Orthorhombic Hf3Zr4Sc5Co2Bi4 from first principles

This crystal was built from Hf6GaBi2 (P-62m) by replacing 33.3% of the Hf by Zr in an ordered pattern, then replacing Ga by Co, then replacing 62.5% of the Hf by Sc in an ordered pattern.

The geometry is from r2SCAN (our DFT code, 500 eV cutoff) under symmetry constraints. Values from the hybrid HSE06 (our DFT code) and PBEsol (our DFT code) follow a separate relaxation.

Computing times, on virtual CPUs of a shared AMD EPYC server
Method | k-points | One run
r2SCAN (our DFT code) | 5×5×5 | 2.8 min on 2 CPUs
r2SCAN (VASP) | 5×5×5 | not given
PBEsol (our DFT code) | 5×5×5 | 2.8 min on 1 CPU
r2SCAN+rVV10 (our DFT code) | 5×5×5 | 84 s on 2 CPUs
HSE06 (our DFT code) | 5×5×5 | 92 s on 16 CPUs
One run is the wall time to compute the 18-atom cell from scratch, at fixed geometry with those k-points, plus any analysis of its bands, orbitals and charges, which differs between methods.

The properties listed below are for a state with no moment on Co. HSE06 tends to make a metal's bands too wide and its moments too large, so a GGA is often nearer to measurement. The density of states is a broadened average over interpolated bands, and can be 20% or more from the value at the Fermi level itself.

{"space_group": "Amm2 (No. 38)", "abc_angstrom": [7.468, 13.705, 7.693], "angles": [90, 90, 90], "sites": [["Co", "4c", 0.2437, 0, 0.9626], ["Zr", "8f", 0.2496, 0.1945, 0.1979], ["Hf", "4c", 0.2494, 0, 0.6244], ["Sc", "4e", 0.5, 0.3816, 0.391], ["Sc", "4d", 0, 0.3786, 0.3892], ["Sc", "2b", 0.5, 0, 0.2324], ["Hf", "2a", 0, 0, 0.2268], ["Bi", "4e", 0.5, 0.3345, 0.004], ["Bi", "4d", 0, 0.3351, 0.0033]]}

At 0 K, the machine-learned potential MACE-MPA-0 finds no imaginary vibration at the zone centre. Its r2SCAN energy of mixing from Hf4Zr2CoBi2 and Zr2Sc4CoBi2 in the Amm2 structure is +38 meV/atom.

Formation energy (eV/atom): r2SCAN gives −0.370, HSE06 gives −0.358, PBEsol gives −0.385
Volume per atom (Å³): r2SCAN gives 21.87, HSE06 gives 21.77, PBEsol gives 21.24
Density of states within 0.4 eV of E_F (states/eV per atom): r2SCAN gives 0.75, HSE06 gives 0.52, PBEsol gives 0.87

It has no band gap in r2SCAN. It has none in HSE06 either.